Fe2CoPt3Rh2 (Pmm2)

This crystal was derived from Fe2CoPt3Ni2 (Pmm2; itself made from Ni3Fe by substitution) by replacing Ni by Rh.

VASP relaxed the cell in PBE, with PBE PAW potentials (Fe, Co, Rh_pv, Pt), a 450 eV cutoff, Gaussian smearing of 0.1 eV. That geometry also served for rSCAN (VASP). A copy was also relaxed with the machine-learned potential SevenNet-0.

Computing times, on virtual CPUs of a shared server
Method | k-points | One run
PBE (VASP) | 10×10×5 | 3.2 min on 8 CPUs
rSCAN (VASP) | 10×10×5 | 10 min on 16 CPUs
SevenNet-0 | n/a | under 1 s on 1 CPU
One run is the wall time to compute the 8-atom cell from scratch, at fixed geometry with those k-points, plus any analysis of its bands, orbitals and charges, which differs between methods.

The density of states is a broadened average over interpolated bands, and can be 20% or more from the value at the Fermi level itself. The spins were started parallel, and another order may lie lower.

The crystal is orthorhombic (Pmm2). Its primitive cell in JSON:
{"lattice_angstrom": [[0.0, 0.0, -3.8493], [0.0, 3.7859, 0.0], [7.6418, 0.0, 0.0]], "species": ["Fe", "Fe", "Co", "Rh", "Rh", "Pt", "Pt", "Pt"], "fractional": [[0.0, 0.0, 0.0047], [0.0, 0.0, 0.4948], [0.5, 0.0, 0.2526], [0.0, 0.5, 0.748], [0.5, 0.5, 0.4954], [0.5, 0.0, 0.7461], [0.5, 0.5, 0.0058], [0.0, 0.5, 0.2526]]}

Formation energy (eV/atom): PBE gives −0.140, SevenNet-0 gives −0.118
Spin moment per atom (μB): PBE gives 1.18, rSCAN gives 1.33
Volume per atom (Å³): PBE gives 13.92, SevenNet-0 gives 13.78
Bulk modulus (GPa): SevenNet-0 gives 203
Density of states within 0.4 eV of E_F (states/eV per atom): PBE gives 1.00, rSCAN gives 0.71

It has no band gap in PBE.

At 0 K, SevenNet-0 finds no imaginary vibration in a supercell of 32 atoms.